Crystal record: LiYSeTe (P3m1)

LiYSeTe was built from CuInSeTe (P3m1; itself made from PdTe by substitution) by replacing Cu by Li, then replacing In by Y.

Our DFT code relaxed the cell in PBE, with our DFT code's soft PAW datasets, plane waves to 420 eV, Gaussian smearing of 0.1 eV. That geometry also served for the hybrid HSE06 (our DFT code) and LAK (VASP). A copy was also relaxed with the machine-learned potential MACE-MPA-0.

Computing times, on virtual CPUs of a shared Intel Xeon (Granite Rapids) server
Method | k-points | One run
PBE (our DFT code) | 10×10×6 | 98 s on 1 CPU
LAK (VASP) | 10×10×6 | not given
HSE06 (our DFT code) | 6×6×3 | 2.4 min on 4 CPUs
MACE-MPA-0 | n/a | under 1 s on 1 CPU
One run is the wall time to compute the 4-atom cell from scratch, at fixed geometry with those k-points, plus any analysis of its bands, orbitals and charges, which differs between methods.

Spin-orbit coupling is left out of the properties listed below, though the crystal holds Te.

The crystal is trigonal (P3m1). Its primitive cell in extended XYZ format, in Å:
4
Lattice="4.1604 0 0 -2.0802 3.603 0 0 0 6.9815" pbc="T T T"
Li 0 0 3.501
Se 0 2.402 1.701
Y 0 0 0.106
Te 2.08 1.201 5.164

At 0 K, PBE finds almost no stiffness against one strain, though local-orbital PBEsol in the program SIESTA finds no imaginary vibration at the zone centre.

Property | Method and value
Band gap (eV) | PBE gives 1.04, HSE06 gives 1.74, LAK gives 1.54
Formation energy (eV/atom) | PBE gives −1.490, MACE-MPA-0 gives −1.496
Volume per atom (Å³) | PBE gives 26.16, MACE-MPA-0 gives 26.41
Harmonic-mean electron mass (m_e) | LAK gives 0.588
Harmonic-mean hole mass (m_e) | LAK gives 0.42
Highest TO phonon at Γ (cm⁻¹) | PBE gives 295, MACE-MPA-0 gives 291

In PBE the gap is indirect; the valence edge is mainly Te p and Se p; the conduction edge is mainly Y d.